Hf3Ta2 (P3m1)

Hf3Ta2 was derived from Ti3Ta2 (P3m1; itself made from Ti by substitution) by replacing Ti by Hf.

How was it computed?
We optimised the atoms and lattice with plane-wave PBEsol in VASP, keeping the symmetry. We then ran rSCAN (GPAW) on the result. For comparison we relaxed it with the machine-learned potential PET-OMAD-S.

Computing times, on virtual CPUs of a shared server
Method | k-points | One run
PBEsol (VASP) | 13×13×2 | not given
rSCAN (GPAW) | 13×13×2 | 10 min on 8 CPUs
PET-OMAD-S | n/a | under 1 s on 1 CPU
One run is the wall time to compute the 10-atom cell from scratch, at fixed geometry with those k-points, plus any analysis of its bands, orbitals and charges, which differs between methods.

A machine-learned potential finds that this structure, once disturbed, distorts and gains at least 49 meV per atom. The density of states is a broadened average over interpolated bands, and can be 20% or more from the value at the Fermi level itself.

Where are the atoms?
The crystal is trigonal (P3m1). Its primitive cell in POSCAR format:
Hf3Ta2
1.0
3.0301 0 0
-1.515 2.6241 0
0 0 25.0741
Hf Ta
6 4
Direct
0.6667 0.3333 0.1461
0.3333 0.6667 0.2488
0.6667 0.3333 0.3523
0.3333 0.6667 0.4551
0.6667 0.3333 0.7497
0.6667 0.3333 0.9476
0.3333 0.6667 0.0467
0.6667 0.3333 0.554
0.3333 0.6667 0.6509
0.3333 0.6667 0.8488

What does the calculation predict?
Formation energy (eV/atom): PBEsol gives 0.205, PET-OMAD-S gives 0.165
Volume per atom (Å³): PBEsol gives 19.94, PET-OMAD-S gives 20.00
Density of states at E_F (states/eV per atom): PBEsol gives 1.35, rSCAN gives 1.20

It has no band gap in PBEsol, and the states at the Fermi level are mainly Hf d and Ta d.

What has been measured?
A sample of this composition has been made, with a cell that fits Im-3m (Meena et al., 2023).

What is known of its stability?
At 0 K, PET-OMAD-S finds it unstable, with imaginary vibration at the zone centre (down to 32i cm⁻¹). In PBEsol it is unstable against its elements.